Computed properties of Ba4Sr6PdPt (Pmmn)

This crystal was modelled from Ba2Sr3Pd (Immm) by making a 2 + 2 superlattice of Pd and Pt (001) planes (on the ordered crystal's own axes).

VASP relaxed the cell in r2SCAN, with PBE PAW potentials (Sr_sv, Pd, Ba_sv_GW, Pt), a 520 eV cutoff, Gaussian smearing of 0.1 eV. A copy was also relaxed with PBEsol (VASP) and the machine-learned potential MACE-MPA-0.

Computing times, on virtual CPUs of a shared Intel Xeon server
Method | k-points | One run
r2SCAN (VASP) | 7×5×1 | 11 min on 16 CPUs
PBEsol (VASP) | 7×5×1 | 4.7 min on 16 CPUs
MACE-MPA-0 | n/a | under 1 s on 1 CPU
One run is the wall time to compute the 24-atom cell from scratch, at fixed geometry with those k-points, plus any analysis of its bands, orbitals and charges, which differs between methods.

The density of states is a broadened average over interpolated bands, and can be 20% or more from the value at the Fermi level itself. The k-mesh alone can make changes of about 3% in the density of states, so its trend here is hardly resolved.

{"space_group": "Pmmn (No. 59, origin choice 1)", "abc_angstrom": [4.503, 6.019, 45.107], "angles": [90, 90, 90], "sites": [["Sr", "2a", 0, 0, 0.6253], ["Sr", "2a", 0, 0, 0.1246], ["Sr", "2a", 0, 0, 0.4195], ["Sr", "2a", 0, 0, 0.9209], ["Sr", "2a", 0, 0, 0.3302], ["Sr", "2a", 0, 0, 0.8295], ["Pt", "2b", 0.5, 0, 0.3748], ["Pd", "2b", 0, 0.5, 0.1248], ["Ba", "2a", 0, 0, 0.527], ["Ba", "2a", 0, 0, 0.0271], ["Ba", "2a", 0, 0, 0.2223], ["Ba", "2a", 0, 0, 0.7235]]}

At 0 K, MACE-MPA-0 finds a vibration that is very soft or unstable.

Property | Method and value
Formation energy (eV/atom) | r2SCAN gives −0.294, PBEsol gives −0.250, MACE-MPA-0 gives −0.289
Volume per atom (Å³) | r2SCAN gives 50.93, PBEsol gives 47.31, MACE-MPA-0 gives 49.92
Density of states within 0.4 eV of E_F (states/eV per atom) | r2SCAN gives 0.96, PBEsol gives 1.02

It has no band gap in r2SCAN.